Computed properties of BaLaNSe (Pca21)

This crystal was built from BaLaNO (Pca21) by replacing O by Se.

The geometry is from HSE06 (VASP, 520 eV cutoff) under symmetry constraints. Single-point runs followed with G0W0@PBEsol (VASP). Values from r2SCAN (VASP) follow a separate relaxation.

Computing times, on virtual CPUs of a shared Intel Xeon server
Method | k-points | One run
HSE06 (VASP) | 2×2×2 | 14 min on 16 CPUs
r2SCAN (VASP) | 3×3×4 | 5.8 min on 12 CPUs
r2SCAN+D4 (VASP) | 3×3×4 | 9.3 min on 4 CPUs
CAM-B3LYP (VASP) | 2×2×2 | 7.1 min on 16 CPUs
G0W0@PBEsol (VASP) | 2×2×2 | 36 min on 16 CPUs
One run is the wall time to compute the 16-atom cell from scratch, at fixed geometry with those k-points, plus any analysis of its bands, orbitals and charges, which differs between methods. Semilocal runs correct the energies, forces and stresses of HSE06 (VASP) for a coarse k-mesh, and a single run's time leaves them out.

The cell's proportions changed by 37% as it relaxed. The G0W0@PBEsol gap is rough, as its basis and k-mesh aren't fully converged. The HSE06 k-mesh is coarse, which can put its gap about 0.1 eV off.

data_BaLaNSe
_symmetry_space_group_name_H-M 'Pca21'
_symmetry_Int_Tables_number 29
_cell_length_a 6.897
_cell_length_b 10.728
_cell_length_c 6.556
_cell_angle_alpha 90
_cell_angle_beta 90
_cell_angle_gamma 90
loop_
_atom_site_label
_atom_site_fract_x
_atom_site_fract_y
_atom_site_fract_z
N1 0.4003 0.5852 0.1128
Se1 0.4857 0.1468 0.0503
Ba1 0.001 0.1642 0.0461
La1 0.4128 0.5824 0.4801

Ba has 1 N at 2.81 and 4 Se at 3.26 to 3.35 Å; La has 3 N at 2.33 to 2.41 and 1 Se at 3.02 Å.

Property | Method and value
Band gap (eV) | HSE06 gives 2.14, G0W0@PBEsol gives 1.69, r2SCAN gives 1.50
Formation energy (eV/atom) | HSE06 gives −1.758, r2SCAN gives −1.867
Volume per atom (Å³) | HSE06 gives 30.32, r2SCAN gives 30.42
Harmonic-mean electron mass (m_e) | r2SCAN gives 0.514
Harmonic-mean hole mass (m_e) | r2SCAN gives 1.57

In HSE06 the gap is nearly direct. CAM-B3LYP typically makes a semiconductor's gap 2.5 eV too wide. The hybrid CAM-B3LYP in the program VASP disagrees on the band gap, giving 5.00 eV.

At 0 K, the machine-learned potential MACE-MPA-0 finds no imaginary vibration in a supercell of 64 atoms.